Relaxed structures: CaCdHg6S8

Hydrostatic pressure was applied to CaCdHg6S8. The atoms and the lattice relaxed at each pressure.

CaCdHg6S8 (P-42m), relaxed in PBE (VASP):
{"group": "P-42m", "cell": {"a": 6.027, "c": 12.072}, "sites": [["Ca", "1a", 0, 0, 0], ["Cd", "1c", 0, 0, 0.5], ["Hg", "1b", 0.5, 0.5, 0.5], ["Hg", "1d", 0.5, 0.5, 0], ["Hg", "4m", 0, 0.5, 0.2547], ["S", "4n", 0.2477, 0.2477, 0.3783], ["S", "4n", 0.2588, 0.2588, 0.8683]]}

CaCdHg6S8 (P-42m), relaxed in PBEsol (SIESTA):
{"group": "P-42m", "cell": {"a": 5.885, "c": 11.759}, "sites": [["Ca", "1a", 0, 0, 0], ["Cd", "1c", 0, 0, 0.5], ["Hg", "1b", 0.5, 0.5, 0.5], ["Hg", "1d", 0.5, 0.5, 0], ["Hg", "4m", 0, 0.5, 0.2547], ["S", "4n", 0.2486, 0.2486, 0.3779], ["S", "4n", 0.2613, 0.2613, 0.867]]}

CaCdHg6S8 (P-42m), at 2 GPa, relaxed in PBE (VASP):
{"group": "P-42m", "cell": {"a": 5.951, "c": 11.926}, "sites": [["Ca", "1a", 0, 0, 0], ["Cd", "1c", 0, 0, 0.5], ["Hg", "1b", 0.5, 0.5, 0.5], ["Hg", "1d", 0.5, 0.5, 0], ["Hg", "4m", 0, 0.5, 0.2546], ["S", "4n", 0.2477, 0.2477, 0.3782], ["S", "4n", 0.2587, 0.2587, 0.8684]]}

CaCdHg6S8 (P-42m), at 2 GPa, relaxed in PBEsol (SIESTA):
{"group": "P-42m", "cell": {"a": 5.835, "c": 11.642}, "sites": [["Ca", "1a", 0, 0, 0], ["Cd", "1c", 0, 0, 0.5], ["Hg", "1b", 0.5, 0.5, 0.5], ["Hg", "1d", 0.5, 0.5, 0], ["Hg", "4m", 0, 0.5, 0.2547], ["S", "4n", 0.2484, 0.2484, 0.378], ["S", "4n", 0.2609, 0.2609, 0.8671]]}

CaCdHg6S8 (P-42m), at 4 GPa, relaxed in PBE (VASP):
{"group": "P-42m", "cell": {"a": 5.887, "c": 11.806}, "sites": [["Ca", "1a", 0, 0, 0], ["Cd", "1c", 0, 0, 0.5], ["Hg", "1b", 0.5, 0.5, 0.5], ["Hg", "1d", 0.5, 0.5, 0], ["Hg", "4m", 0, 0.5, 0.2545], ["S", "4n", 0.2477, 0.2477, 0.3782], ["S", "4n", 0.2585, 0.2585, 0.8685]]}

CaCdHg6S8 (P-42m), at 4 GPa, relaxed in PBEsol (SIESTA):
{"group": "P-42m", "cell": {"a": 5.787, "c": 11.557}, "sites": [["Ca", "1a", 0, 0, 0], ["Cd", "1c", 0, 0, 0.5], ["Hg", "1b", 0.5, 0.5, 0.5], ["Hg", "1d", 0.5, 0.5, 0], ["Hg", "4m", 0, 0.5, 0.2548], ["S", "4n", 0.2483, 0.2483, 0.3781], ["S", "4n", 0.2605, 0.2605, 0.8673]]}

CaCdHg6S8 (P-42m), at 8 GPa, relaxed in PBE (VASP):
{"group": "P-42m", "cell": {"a": 5.778, "c": 11.623}, "sites": [["Ca", "1a", 0, 0, 0], ["Cd", "1c", 0, 0, 0.5], ["Hg", "1b", 0.5, 0.5, 0.5], ["Hg", "1d", 0.5, 0.5, 0], ["Hg", "4m", 0, 0.5, 0.2543], ["S", "4n", 0.2477, 0.2477, 0.3781], ["S", "4n", 0.2582, 0.2582, 0.8688]]}

CaCdHg6S8 (P-42m), at 8 GPa, relaxed in PBEsol (SIESTA):
{"group": "P-42m", "cell": {"a": 5.723, "c": 11.326}, "sites": [["Ca", "1a", 0, 0, 0], ["Cd", "1c", 0, 0, 0.5], ["Hg", "1b", 0.5, 0.5, 0.5], ["Hg", "1d", 0.5, 0.5, 0], ["Hg", "4m", 0, 0.5, 0.2548], ["S", "4n", 0.2481, 0.2481, 0.3784], ["S", "4n", 0.2599, 0.2599, 0.8675]]}
